Relaxed structures: PtMoSe4

In PtMoSe4, every Mo atom was replaced by W or Re. Each began in the structure of PtMoSe4, and the atoms and the lattice relaxed within its symmetry.

PtWSe4 (P3m1), unstable to distortion according to a learned potential, relaxed in rev-vdW-DF2 (VASP):
{"group": "P3m1", "cell": {"a": 3.552, "c": 11.884}, "sites": [["Pt", "1c", "2/3", "1/3", 0.1247], ["Se", "1a", 0, 0, 0.0041], ["Se", "1a", 0, 0, 0.4927], ["Se", "1b", "1/3", "2/3", 0.2446], ["Se", "1c", "2/3", "1/3", 0.7584], ["W", "1b", "1/3", "2/3", 0.6255]]}
